Trigonal HfNbSnS6 from first principles

The starting structure is that of SnS2 (P-3m1), with 1/3 of the Sn replaced by Hf and 1/3 of the Sn replaced by Nb in one ordered arrangement.

The geometry is from r2SCAN+D3(BJ) (VASP, 450 eV cutoff) under symmetry constraints. Single-point runs followed with the hybrid HSE06+D3(BJ) (VASP) and the hybrid HSEsol (VASP). Values from rev-vdW-DF2 (Quantum ESPRESSO) follow a separate relaxation.

Computing times, on virtual CPUs of a shared AMD EPYC server
Method | k-points | One run
r2SCAN+D3(BJ) (VASP) | 6×6×6 | not given
r2SCAN+D3(BJ) (GPAW) | 6×6×6 | 12 min on 8 CPUs
rev-vdW-DF2 (Quantum ESPRESSO) | 6×6×6 | not given
r2SCAN+rVV10 (VASP) | 6×6×6 | not given
MS0 (VASP) | 6×6×6 | not given
HSE06+D3(BJ) (VASP) | 6×6×6 | not given
HSEsol (VASP) | 6×6×6 | not given
PBEsol+DMFT (w2dynamics) | 6×6×6 | not given
One run is the wall time to compute the 9-atom cell from scratch, at fixed geometry with those k-points, plus any analysis of its bands, orbitals and charges, which differs between methods. HSE06+D3(BJ) (VASP) takes its exact exchange from every second k-point along each axis. HSEsol (VASP) takes its exact exchange from every second k-point along each axis. DMFT's k-points and times are for primitive cells, which can have fewer atoms, and one run covers its bands and all the iterations of its loop.

The formation energy's elemental references include the S8 molecule. HSE06+D3(BJ) tends to make a metal's bands too wide and its moments too large, so a GGA is often nearer to measurement. HSEsol tends to make a metal's bands too wide and its moments too large, so a GGA is often nearer to measurement. HSEsol is HSE06's screened hybrid on PBEsol in place of PBE. The density of states is a broadened average over interpolated bands, and can be 20% or more from the value at the Fermi level itself. The k-mesh alone can make changes of about 3% in the density of states, so its trend here is hardly resolved.

Method | Formation energy (eV/atom) | Volume per atom (Å³) | Density of states at E_F (states/eV per atom)
r2SCAN+D3(BJ) | −1.170 | 21.98 | 0.24
HSE06+D3(BJ) | n/a | n/a | 0.15
rev-vdW-DF2 | −1.075 | 21.97 | 0.26
HSEsol | n/a | n/a | 0.15

It has no band gap in r2SCAN+D3(BJ), and the states at the Fermi level are mainly Nb d and S p. It has none in HSE06+D3(BJ) or HSEsol either. Dynamical mean-field theory (PBEsol+DMFT in w2dynamics; U = 3 eV and J = 0.48 eV on Nb d; a static U of 3 eV on S p) describes the paramagnet at 600 K. Such results depend on U and J, and some true Mott insulators stay metals. The paramagnet is a Fermi liquid. It has a mass enhancement of 1.1 and no large unscreened d moment.

The crystal is trigonal (P312). Its primitive cell in POSCAR format:
HfNbSnS6
1.0
6.2917 0 0
-3.1458 5.4487 0
0 0 5.7697
S Nb Sn Hf
6 1 1 1
Direct
0.015 0.3407 0.2473
0.3257 0.3407 0.7527
0.6593 0.6743 0.2473
0.015 0.6743 0.7527
0.3257 0.985 0.2473
0.6593 0.985 0.7527
0.3333 0.6667 0
0.6667 0.3333 0
0 0 0